Relaxed structures: Li2BrI

Films of Li2BrI with (110) faces were cut to different thicknesses. Each has the bulk's composition, and bare surfaces. Indices refer to the conventional cell of the ordered crystal (I-42d). The in-plane lattice was held at the bulk's, and all atoms relaxed.

Li2BrI (I-42d), relaxed in HSE06 (our DFT code):
{"group": "I-42d", "cell": {"a": 6.133, "c": 12.245}, "sites": [["Br", "4b", 0, 0, 0.5], ["I", "4a", 0, 0, 0], ["Li", "8d", 0.2195, 0.75, 0.625]]}

Li2BrI (I-42d), relaxed in PBEsol (VASP):
{"group": "I-42d", "cell": {"a": 6.073, "c": 12.121}, "sites": [["Br", "4b", 0, 0, 0.5], ["I", "4a", 0, 0, 0], ["Li", "8d", 0.219, 0.75, 0.625]]}

Li2BrI (I-42d), relaxed in LDA (SIESTA):
{"group": "I-42d", "cell": {"a": 6.0, "c": 12.006}, "sites": [["Br", "4b", 0, 0, 0.5], ["I", "4a", 0, 0, 0], ["Li", "8d", 0.2186, 0.75, 0.625]]}

The (110) surface of Li2BrI (I-42d), 4.3 Å film, relaxed in HSE06 (our DFT code):
8
Lattice="7.5013 0.0039 0 -2.4884 7.0766 0 0 0 15.412" pbc="T T F"
I 6.032 3.696 6.343
Br 3.551 0.15 6.713
Li 3.915 2.449 7.371
Li -0.975 6.097 7.397
Li 0.164 2.447 8.041
Li 2.776 6.099 8.015
Br 7.302 0.152 8.699
I 2.281 3.694 9.069

The (110) surface of Li2BrI (I-42d), 4.3 Å film, relaxed in PBEsol (VASP) (doubtful: this method may have relaxed the cell to another structure than the given one):
8
Lattice="7.4276 0.0026 0 -2.4652 7.0066 0 0 0 15.412" pbc="T T F"
I 5.475 3.911 6.512
Br 3.809 0.145 6.697
Li 3.534 2.37 7.554
Li 3.294 5.843 7.603
Li -0.42 5.841 7.809
Li -0.18 2.369 7.858
Br 0.095 0.144 8.715
I 1.761 3.909 8.9

The (110) surface of Li2BrI (I-42d), 4.3 Å film, relaxed in r2SCAN (our DFT code):
8
Lattice="7.5076 -0.0062 0 -2.5 7.0791 0 0 0 15.412" pbc="T T F"
I 5.963 3.732 6.35
Br 3.528 0.168 6.725
Li 3.952 2.418 7.518
Li -0.926 6.056 7.555
Li 0.198 2.421 7.894
Li 2.828 6.053 7.856
Br 7.282 0.165 8.687
I 2.209 3.736 9.062

The (110) surface of Li2BrI (I-42d), 6.4 Å film, relaxed in HSE06 (our DFT code):
12
Lattice="7.5013 0.0039 0 -2.4884 7.0766 0 0 0 17.5583" pbc="T T F"
I 6.248 3.563 6.395
Br 3.657 0.04 6.739
Li 3.887 2.444 6.861
Li -1.059 6.161 7.028
Br 7.413 0.066 8.779
Li -0.193 2.646 8.791
I 2.397 3.618 8.779
Li 2.453 6.383 8.767
Li -1.15 6.033 10.531
Li 3.999 2.603 10.698
Br 6.19 3.617 10.819
I 3.728 0.003 11.163

The (110) surface of Li2BrI (I-42d), 6.4 Å film, relaxed in PBEsol (VASP):
12
Lattice="7.4276 0.0026 0 -2.4652 7.0066 0 0 0 17.5583" pbc="T T F"
I -1.216 3.508 6.39
Br 3.636 0.028 6.736
Li 3.838 2.432 6.855
Li -1.058 6.1 7.032
Br 7.333 0.069 8.779
Li -0.208 2.624 8.784
I 2.364 3.588 8.779
Li 2.418 6.334 8.774
Li -1.143 5.98 10.526
Li 3.944 2.581 10.703
Br 6.144 3.57 10.822
I 1.249 6.99 11.168

The (110) surface of Li2BrI (I-42d), 6.4 Å film, relaxed in r2SCAN (our DFT code):
12
Lattice="7.5076 -0.0062 0 -2.5 7.0791 0 0 0 17.5583" pbc="T T F"
I -1.25 3.552 6.378
Br 3.665 0.031 6.744
Li 3.879 2.444 6.843
Li -1.076 6.163 7.016
Br 7.418 0.057 8.779
Li -0.201 2.644 8.783
I 2.395 3.614 8.779
Li 2.447 6.384 8.775
Li -1.163 6.04 10.542
Li 3.991 2.603 10.715
Br 6.196 3.606 10.815
I 1.242 7.072 11.18

The (110) surface of Li2BrI (I-42d), 6.4 Å film, relaxed in LDA (SIESTA):
12
Lattice="7.3506 -0.0061 0 -2.4477 6.9311 0 0 0 17.5583" pbc="T T F"
I -1.164 3.442 6.403
Br 1.173 6.917 6.676
Li 3.781 2.398 6.835
Li -1.088 6.051 7.02
Li 2.359 6.271 8.743
Br 7.231 0.078 8.779
Li -0.228 2.617 8.815
I 2.338 3.543 8.779
Li -1.166 5.941 10.539
Li 3.897 2.562 10.724
Br -1.232 3.521 10.883
I 1.27 6.88 11.156

The (110) surface of Li2BrI (I-42d), 8.6 Å film, relaxed in HSE06 (our DFT code):
16
Lattice="7.5013 0.0039 0 -2.4884 7.0766 0 0 0 19.7046" pbc="T T F"
I -1.254 3.569 6.432
Br 3.685 0.029 6.608
Li 3.904 2.417 6.904
Li -0.979 6.144 7.15
Li 2.522 6.342 8.564
Br 7.429 0.058 8.824
Li -0.181 2.626 8.757
I 2.419 3.597 8.814
I 3.663 0.058 10.891
Br 6.185 3.596 10.88
Li -1.425 6.164 10.947
Li 3.766 2.803 11.141
Li 0.265 2.606 12.554
Li 2.66 5.956 12.801
Br 2.441 3.567 13.097
I -0.009 0.031 13.273

The (110) surface of Li2BrI (I-42d), 8.6 Å film, relaxed in PBEsol (VASP):
16
Lattice="7.4276 0.0026 0 -2.4652 7.0066 0 0 0 19.7046" pbc="T T F"
I -1.225 3.52 6.441
Br 3.667 0.017 6.596
Li 3.848 2.403 6.918
Li -0.957 6.074 7.196
Li 2.493 6.291 8.565
Br 7.352 0.06 8.848
Li -0.193 2.599 8.766
I 2.384 3.568 8.843
I 3.616 0.065 10.861
Br 6.12 3.563 10.857
Li -1.426 6.102 10.939
Li 3.725 2.788 11.14
Li 0.276 2.571 12.509
Li 2.616 5.906 12.786
Br 2.434 3.52 13.109
I 0.008 0.017 13.264

The (110) surface of Li2BrI (I-42d), 8.6 Å film, relaxed in r2SCAN (our DFT code):
16
Lattice="7.5076 -0.0062 0 -2.5 7.0791 0 0 0 19.7046" pbc="T T F"
I -1.251 3.563 6.421
Br 3.695 0.021 6.605
Li 3.892 2.419 6.882
Li -0.99 6.145 7.146
Li 2.516 6.343 8.568
Br 7.436 0.048 8.829
Li -0.188 2.624 8.759
I 2.416 3.594 8.814
I 3.666 0.054 10.891
Br 6.186 3.588 10.875
Li -1.438 6.164 10.945
Li 3.766 2.803 11.137
Li 0.26 2.605 12.559
Li 2.642 5.958 12.823
Br 2.445 3.56 13.1
I -0.001 0.023 13.284

The (110) surface of Li2BrI (I-42d), 8.6 Å film, relaxed in LDA (SIESTA):
16
Lattice="7.3506 -0.0061 0 -2.4477 6.9311 0 0 0 19.7046" pbc="T T F"
I -1.19 3.469 6.438
Br 1.208 6.92 6.559
Li 3.793 2.374 6.963
Li -0.95 6.016 7.242
Li 2.46 6.216 8.534
Li -0.213 2.581 8.761
Br 7.262 0.064 8.883
I 2.343 3.529 8.9
I 3.566 0.064 10.805
Br 6.038 3.529 10.821
Li -1.437 6.046 10.944
Li 3.684 2.75 11.171
Li 0.274 2.55 12.463
Li 2.569 5.84 12.742
Br 2.432 3.455 13.146
I 0.034 0.003 13.266

The (110) surface of Li2BrI (I-42d), 10.7 Å film, relaxed in HSE06 (our DFT code):
20
Lattice="7.5013 0.0039 0 -2.4884 7.0766 0 0 0 21.8509" pbc="T T F"
I -1.224 3.539 6.454
Br 3.707 0.018 6.603
Li 3.92 2.406 6.886
Li -0.971 6.136 7.072
Li 2.527 6.341 8.581
Br 7.444 0.044 8.747
Li -0.167 2.61 8.814
I 2.426 3.594 8.783
Li -1.381 6.134 10.797
I 3.699 0.039 10.925
Br 6.198 3.584 10.925
Li 3.764 2.809 11.054
Li -0.011 2.83 13.037
I 7.424 0.062 13.068
Br 2.449 3.581 13.103
Li 2.378 6.13 13.27
Li 3.898 2.422 14.779
Li -0.949 6.12 14.965
Br 3.722 0.038 15.248
I 6.263 3.523 15.397

The (110) surface of Li2BrI (I-42d), 10.7 Å film, relaxed in PBEsol (VASP):
20
Lattice="7.4276 0.0026 0 -2.4652 7.0066 0 0 0 21.8509" pbc="T T F"
I -1.188 3.483 6.478
Br 3.689 0.006 6.6
Li 3.866 2.393 6.897
Li -0.955 6.067 7.108
Li 2.493 6.296 8.597
Br 7.368 0.043 8.771
Li -0.173 2.581 8.841
I 2.394 3.569 8.805
Li -1.376 6.071 10.8
I 3.656 0.042 10.925
Br 6.137 3.547 10.925
Li 3.725 2.788 11.051
I 7.338 0.064 13.045
Li -0.01 2.81 13.01
Br 2.423 3.547 13.08
Li 2.334 6.071 13.254
Li 3.869 2.393 14.743
Li -0.957 6.07 14.954
Br 3.701 0.023 15.251
I -1.198 3.468 15.372

The (110) surface of Li2BrI (I-42d), 10.7 Å film, relaxed in r2SCAN (our DFT code):
20
Lattice="7.5076 -0.0062 0 -2.5 7.0791 0 0 0 21.8509" pbc="T T F"
I -1.222 3.533 6.447
Br 3.717 0.009 6.6
Li 3.909 2.407 6.868
Li -0.985 6.139 7.062
Li 2.521 6.341 8.585
Br 7.45 0.034 8.749
Li -0.173 2.608 8.819
I 2.424 3.591 8.788
Li -1.39 6.132 10.793
I 3.702 0.034 10.925
Br 6.2 3.574 10.925
Li 3.766 2.804 11.058
Li -0.013 2.833 13.032
I 7.43 0.051 13.063
Br 2.447 3.577 13.102
Li 2.368 6.125 13.266
Li 3.894 2.42 14.789
Li -0.968 6.129 14.983
Br 3.73 0.028 15.251
I -1.234 3.515 15.404

The (110) surface of Li2BrI (I-42d), 10.7 Å film, relaxed in LDA (SIESTA):
20
Lattice="7.3506 -0.0061 0 -2.4477 6.9311 0 0 0 21.8509" pbc="T T F"
I -1.135 3.414 6.494
Br 1.237 6.902 6.593
Li 3.813 2.365 6.918
Li -0.964 6.008 7.128
Li 2.448 6.232 8.617
Br 7.28 0.042 8.799
I 2.359 3.532 8.836
Li -0.186 2.56 8.871
Li -1.382 6.01 10.795
I 3.609 0.044 10.925
Br 6.061 3.506 10.925
Li 3.675 2.763 11.056
I 7.254 0.058 13.015
Li -0.025 2.787 12.98
Br 2.383 3.513 13.052
Li 2.289 6.008 13.234
Li 3.815 2.37 14.723
Li -0.96 6.011 14.933
Br 3.703 -0.003 15.258
I -1.146 3.399 15.357
